Relaxed structures: CuSn2O3

A uniaxial stress strained CuSn2O3 along [110]. Positive strain is tensile. Indices refer to the conventional cell of the ordered crystal (P4mm). The atoms and the rest of the lattice relaxed, so that the only stress is the imposed one.

CuSn2O3 (P4mm), relaxed in r2SCAN+D3(BJ) (VASP):
{"group": "P4mm", "cell": {"a": 3.803, "c": 13.223}, "sites": [["Cu", "1a", 0, 0, 0.0482], ["Cu", "1a", 0, 0, 0.371], ["O", "2c", 0, 0.5, 0.0188], ["O", "2c", 0, 0.5, 0.3454], ["O", "2c", 0, 0.5, 0.6656], ["Sn", "1a", 0, 0, 0.7519], ["Sn", "1b", 0.5, 0.5, 0.2575], ["Sn", "1b", 0.5, 0.5, 0.5765], ["Sn", "1b", 0.5, 0.5, 0.9354]]}

CuSn2O3 (P4mm), -1.5% uniaxial strain along [110], relaxed in r2SCAN+D3(BJ) (VASP):
{"group": "Cmm2", "cell": {"a": 5.297, "b": 5.391, "c": 13.302}, "sites": [["Cu", "2a", 0, 0, 0.6284], ["Cu", "2a", 0, 0, 0.9515], ["O", "4c", 0.25, 0.25, 0.3336], ["O", "4c", 0.25, 0.25, 0.6551], ["O", "4c", 0.25, 0.25, 0.982], ["Sn", "2a", 0, 0, 0.2471], ["Sn", "2b", 0, 0.5, 0.0657], ["Sn", "2b", 0, 0.5, 0.4227], ["Sn", "2b", 0, 0.5, 0.7431]]}

CuSn2O3 (P4mm), -1.5% uniaxial strain along [110], relaxed in rev-vdW-DF2 (VASP):
{"group": "Cmm2", "cell": {"a": 5.358, "b": 5.452, "c": 13.309}, "sites": [["Cu", "2a", 0, 0, 0.6261], ["Cu", "2a", 0, 0, 0.9484], ["O", "4c", 0.25, 0.25, 0.3382], ["O", "4c", 0.25, 0.25, 0.653], ["O", "4c", 0.25, 0.25, 0.978], ["Sn", "2a", 0, 0, 0.2517], ["Sn", "2b", 0, 0.5, 0.0639], ["Sn", "2b", 0, 0.5, 0.4286], ["Sn", "2b", 0, 0.5, 0.743]]}

CuSn2O3 (P4mm), -0.75% uniaxial strain along [110], relaxed in r2SCAN+D3(BJ) (VASP):
{"group": "Cmm2", "cell": {"a": 5.338, "b": 5.385, "c": 13.262}, "sites": [["Cu", "2a", 0, 0, 0.6287], ["Cu", "2a", 0, 0, 0.9516], ["O", "4c", 0.25, 0.25, 0.334], ["O", "4c", 0.25, 0.25, 0.6549], ["O", "4c", 0.25, 0.25, 0.9816], ["Sn", "2a", 0, 0, 0.2476], ["Sn", "2b", 0, 0.5, 0.0651], ["Sn", "2b", 0, 0.5, 0.4231], ["Sn", "2b", 0, 0.5, 0.7429]]}

CuSn2O3 (P4mm), -0.75% uniaxial strain along [110], relaxed in rev-vdW-DF2 (VASP):
{"group": "Cmm2", "cell": {"a": 5.399, "b": 5.445, "c": 13.253}, "sites": [["Cu", "2a", 0, 0, 0.6264], ["Cu", "2a", 0, 0, 0.9485], ["O", "4c", 0.25, 0.25, 0.3387], ["O", "4c", 0.25, 0.25, 0.6527], ["O", "4c", 0.25, 0.25, 0.9775], ["Sn", "2a", 0, 0, 0.2521], ["Sn", "2b", 0, 0.5, 0.0634], ["Sn", "2b", 0, 0.5, 0.4292], ["Sn", "2b", 0, 0.5, 0.7427]]}

CuSn2O3 (P4mm), +0.75% uniaxial strain along [110], relaxed in r2SCAN+D3(BJ) (VASP):
{"group": "Cmm2", "cell": {"a": 5.372, "b": 5.418, "c": 13.174}, "sites": [["Cu", "2a", 0, 0, 0.0481], ["Cu", "2a", 0, 0, 0.3709], ["O", "4c", 0.25, 0.25, 0.0192], ["O", "4c", 0.25, 0.25, 0.3457], ["O", "4c", 0.25, 0.25, 0.6651], ["Sn", "2a", 0, 0, 0.7514], ["Sn", "2b", 0, 0.5, 0.2579], ["Sn", "2b", 0, 0.5, 0.5759], ["Sn", "2b", 0, 0.5, 0.9359]]}

CuSn2O3 (P4mm), +0.75% uniaxial strain along [110], relaxed in rev-vdW-DF2 (VASP):
{"group": "Cmm2", "cell": {"a": 5.434, "b": 5.481, "c": 13.136}, "sites": [["Cu", "2a", 0, 0, 0.0517], ["Cu", "2a", 0, 0, 0.3729], ["O", "4c", 0.25, 0.25, 0.0235], ["O", "4c", 0.25, 0.25, 0.3478], ["O", "4c", 0.25, 0.25, 0.6604], ["Sn", "2a", 0, 0, 0.747], ["Sn", "2b", 0, 0.5, 0.2577], ["Sn", "2b", 0, 0.5, 0.5696], ["Sn", "2b", 0, 0.5, 0.9377]]}

CuSn2O3 (P4mm), +1.5% uniaxial strain along [110], relaxed in r2SCAN+D3(BJ) (VASP):
{"group": "Cmm2", "cell": {"a": 5.366, "b": 5.459, "c": 13.132}, "sites": [["Cu", "2a", 0, 0, 0.048], ["Cu", "2a", 0, 0, 0.3706], ["O", "4c", 0.25, 0.25, 0.0195], ["O", "4c", 0.25, 0.25, 0.346], ["O", "4c", 0.25, 0.25, 0.6647], ["Sn", "2a", 0, 0, 0.7509], ["Sn", "2b", 0, 0.5, 0.2583], ["Sn", "2b", 0, 0.5, 0.5754], ["Sn", "2b", 0, 0.5, 0.9364]]}

CuSn2O3 (P4mm), +1.5% uniaxial strain along [110], relaxed in rev-vdW-DF2 (VASP):
{"group": "Cmm2", "cell": {"a": 5.429, "b": 5.521, "c": 13.076}, "sites": [["Cu", "2a", 0, 0, 0.0518], ["Cu", "2a", 0, 0, 0.3726], ["O", "4c", 0.25, 0.25, 0.0241], ["O", "4c", 0.25, 0.25, 0.348], ["O", "4c", 0.25, 0.25, 0.6599], ["Sn", "2a", 0, 0, 0.7465], ["Sn", "2b", 0, 0.5, 0.2579], ["Sn", "2b", 0, 0.5, 0.5689], ["Sn", "2b", 0, 0.5, 0.9383]]}

CuSn2O3 (P4mm), +1.5% uniaxial strain along [110], other dimensions held, relaxed in r2SCAN+D3(BJ) (VASP):
{"group": "Cmm2", "cell": {"a": 5.378, "b": 5.459, "c": 13.225}, "sites": [["Cu", "2a", 0, 0, 0.047], ["Cu", "2a", 0, 0, 0.3703], ["O", "4c", 0.25, 0.25, 0.019], ["O", "4c", 0.25, 0.25, 0.3459], ["O", "4c", 0.25, 0.25, 0.6651], ["Sn", "2a", 0, 0, 0.7507], ["Sn", "2b", 0, 0.5, 0.2589], ["Sn", "2b", 0, 0.5, 0.5765], ["Sn", "2b", 0, 0.5, 0.9364]]}

CuSn2O3 (P4mm), +1.5% uniaxial strain along [110], other dimensions held, relaxed in rev-vdW-DF2 (VASP):
{"group": "Cmm2", "cell": {"a": 5.44, "b": 5.521, "c": 13.194}, "sites": [["Cu", "2a", 0, 0, 0.0507], ["Cu", "2a", 0, 0, 0.3725], ["O", "4c", 0.25, 0.25, 0.0234], ["O", "4c", 0.25, 0.25, 0.3481], ["O", "4c", 0.25, 0.25, 0.6601], ["Sn", "2a", 0, 0, 0.7461], ["Sn", "2b", 0, 0.5, 0.259], ["Sn", "2b", 0, 0.5, 0.57], ["Sn", "2b", 0, 0.5, 0.9384]]}
